Relaxed structures: Zn7Al

One point defect at a time was put into Zn7Al: Al vacancy; Zn vacancy (next to 12 Zn); Al-on-Zn antisite (next to 2 Al and 10 Zn). The perfect cell has 32 atoms. Its lattice was held, and the atoms relaxed.

Zn7Al (Fm-3m), relaxed in r2SCAN+D3(BJ):
{"group": "Fm-3m", "cell": {"a": 7.694}, "sites": [["Al", "4b", 0, 0, 0.5], ["Zn", "4a", 0, 0, 0], ["Zn", "24d", 0, 0.25, 0.25]]}

A neutral Al vacancy in Zn7Al (Fm-3m), 32-atom cell, relaxed in r2SCAN:
{"group": "Pm-3m", "cell": {"a": 7.759}, "sites": [["Al", "3d", 0, 0, 0.5], ["Zn", "1a", 0, 0, 0], ["Zn", "3c", 0, 0.5, 0.5], ["Zn", "12i", 0, 0.2491, 0.2491], ["Zn", "12j", 0.2552, 0.2552, 0.5]]}

A neutral Al vacancy in Zn7Al (Fm-3m), 32-atom cell, relaxed in PBEsol:
{"group": "Pm-3m", "cell": {"a": 7.735}, "sites": [["Al", "3d", 0, 0, 0.5], ["Zn", "1a", 0, 0, 0], ["Zn", "3c", 0, 0.5, 0.5], ["Zn", "12i", 0, 0.2494, 0.2494], ["Zn", "12j", 0.2556, 0.2556, 0.5]]}

A neutral Al vacancy in Zn7Al (Fm-3m), 32-atom cell, relaxed in r2SCAN+D3(BJ):
{"group": "Pm-3m", "cell": {"a": 7.694}, "sites": [["Al", "3d", 0, 0, 0.5], ["Zn", "1a", 0, 0, 0], ["Zn", "3c", 0, 0.5, 0.5], ["Zn", "12i", 0, 0.2494, 0.2494], ["Zn", "12j", 0.2556, 0.2556, 0.5]]}

A neutral Zn vacancy (next to 12 Zn) in Zn7Al (Fm-3m), 32-atom cell, relaxed in r2SCAN:
{"group": "Pm-3m", "cell": {"a": 7.759}, "sites": [["Al", "1b", 0.5, 0.5, 0.5], ["Al", "3d", 0, 0, 0.5], ["Zn", "3c", 0, 0.5, 0.5], ["Zn", "12i", 0, 0.2454, 0.2454], ["Zn", "12j", 0.2503, 0.2503, 0.5]]}

A neutral Zn vacancy (next to 12 Zn) in Zn7Al (Fm-3m), 32-atom cell, relaxed in PBEsol:
{"group": "Pm-3m", "cell": {"a": 7.735}, "sites": [["Al", "1b", 0.5, 0.5, 0.5], ["Al", "3d", 0, 0, 0.5], ["Zn", "3c", 0, 0.5, 0.5], ["Zn", "12i", 0, 0.2451, 0.2451], ["Zn", "12j", 0.2502, 0.2502, 0.5]]}

A neutral Zn vacancy (next to 12 Zn) in Zn7Al (Fm-3m), 32-atom cell, relaxed in r2SCAN+D3(BJ):
{"group": "Pm-3m", "cell": {"a": 7.694}, "sites": [["Al", "1b", 0.5, 0.5, 0.5], ["Al", "3d", 0, 0, 0.5], ["Zn", "3c", 0, 0.5, 0.5], ["Zn", "12i", 0, 0.2451, 0.2451], ["Zn", "12j", 0.2502, 0.2502, 0.5]]}

A neutral Al-on-Zn antisite (next to 2 Al and 10 Zn) in Zn7Al (Fm-3m), 32-atom cell, relaxed in r2SCAN:
{"group": "Cmmm", "cell": {"a": 10.972, "b": 10.972, "c": 7.759}, "sites": [["Al", "2b", 0, 0.5, 0], ["Al", "4g", 0.2479, 0, 0], ["Al", "4j", 0, 0.2498, 0.5], ["Zn", "2a", 0, 0, 0], ["Zn", "2c", 0, 0.5, 0.5], ["Zn", "2d", 0, 0, 0.5], ["Zn", "4e", 0.25, 0.25, 0], ["Zn", "4f", 0.25, 0.25, 0.5], ["Zn", "4h", 0.2497, 0, 0.5], ["Zn", "4i", 0, 0.2494, 0], ["Zn", "16r", 0.1246, 0.1248, 0.2506], ["Zn", "16r", 0.1256, 0.375, 0.2503]]}

A neutral Al-on-Zn antisite (next to 2 Al and 10 Zn) in Zn7Al (Fm-3m), 32-atom cell, relaxed in PBEsol:
{"group": "Cmmm", "cell": {"a": 10.939, "b": 10.939, "c": 7.735}, "sites": [["Al", "2b", 0, 0.5, 0], ["Al", "4g", 0.2477, 0, 0], ["Al", "4j", 0, 0.2499, 0.5], ["Zn", "2a", 0, 0, 0], ["Zn", "2c", 0, 0.5, 0.5], ["Zn", "2d", 0, 0, 0.5], ["Zn", "4e", 0.25, 0.25, 0], ["Zn", "4f", 0.25, 0.25, 0.5], ["Zn", "4h", 0.2496, 0, 0.5], ["Zn", "4i", 0, 0.2491, 0], ["Zn", "16r", 0.1245, 0.1248, 0.2507], ["Zn", "16r", 0.1259, 0.3749, 0.2506]]}

A neutral Al-on-Zn antisite (next to 2 Al and 10 Zn) in Zn7Al (Fm-3m), 32-atom cell, relaxed in r2SCAN+D3(BJ):
{"group": "Cmmm", "cell": {"a": 10.881, "b": 10.881, "c": 7.694}, "sites": [["Al", "2b", 0, 0.5, 0], ["Al", "4g", 0.248, 0, 0], ["Al", "4j", 0, 0.2496, 0.5], ["Zn", "2a", 0, 0, 0], ["Zn", "2c", 0, 0.5, 0.5], ["Zn", "2d", 0, 0, 0.5], ["Zn", "4e", 0.25, 0.25, 0], ["Zn", "4f", 0.25, 0.25, 0.5], ["Zn", "4h", 0.2496, 0, 0.5], ["Zn", "4i", 0, 0.2493, 0], ["Zn", "16r", 0.1246, 0.1247, 0.2508], ["Zn", "16r", 0.1256, 0.375, 0.2504]]}
